Trigonal Cd2Al2O5 from first principles

Cd2Al2O5 was derived from Cd2In2O5 (R3m) by replacing In by Al.

The geometry is from HSE06 (VASP, 520 eV cutoff) under symmetry constraints. Values from r2SCAN (VASP), the machine-learned potential MACE-MPA-0 and PBEsol (VASP) follow a separate relaxation.

Computing times, on virtual CPUs of a shared Intel Xeon server
Method | k-points | One run
HSE06 (VASP) | 4×4×4 | 12 min on 16 CPUs
PBEsol (VASP) | 9×9×9 | 2.3 min on 1 CPU
r2SCAN (VASP) | 9×9×9 | 5.3 min on 1 CPU
MACE-MPA-0 | n/a | under 1 s on 1 CPU
One run is the wall time to compute the 9-atom cell from scratch, at fixed geometry with those k-points, plus any analysis of its bands, orbitals and charges, which differs between methods. Semilocal runs correct the energies, forces and stresses of HSE06 (VASP) for a coarse k-mesh, and a single run's time leaves them out.

The HSE06 k-mesh is coarse, which can put its gap about 0.1 eV off.

Property | HSE06 | r2SCAN | MACE-MPA-0 | PBEsol
Band gap (eV) | 1.81 | 0.74 | n/a | 0.32
Formation energy (eV/atom) | −2.001 | −2.177 | −2.066 | −2.005
Volume per atom (Å³) | 11.76 | 11.74 | 12.10 | 11.74
Bulk modulus (GPa) | n/a | n/a | 136 | n/a
Harmonic-mean electron mass (m_e) | n/a | 0.264 | n/a | 0.206
Harmonic-mean hole mass (m_e) | n/a | 2.64 | n/a | 2.55

In HSE06 the gap is indirect; the conduction edge is mainly O s, Cd s and O p.

At 0 K, MACE-MPA-0 finds no imaginary vibration in a supercell of 36 atoms.

data_Cd2Al2O5
_symmetry_space_group_name_H-M 'R3m'
_symmetry_Int_Tables_number 160
_cell_length_a 3.178
_cell_length_b 3.178
_cell_length_c 36.316
_cell_angle_alpha 90
_cell_angle_beta 90
_cell_angle_gamma 120
loop_
_atom_site_label
_atom_site_fract_x
_atom_site_fract_y
_atom_site_fract_z
O1 0 0 0.92
O2 0 0 0.7779
O3 0 0 0.6389
O4 0 0 0.5345
O5 0 0 0.0622
Cd1 0 0 0.0014
Cd2 0 0 0.8387
Al1 0 0 0.5867
Al2 0 0 0.4201

Cd has 4 O at 2.12 to 2.21 Å.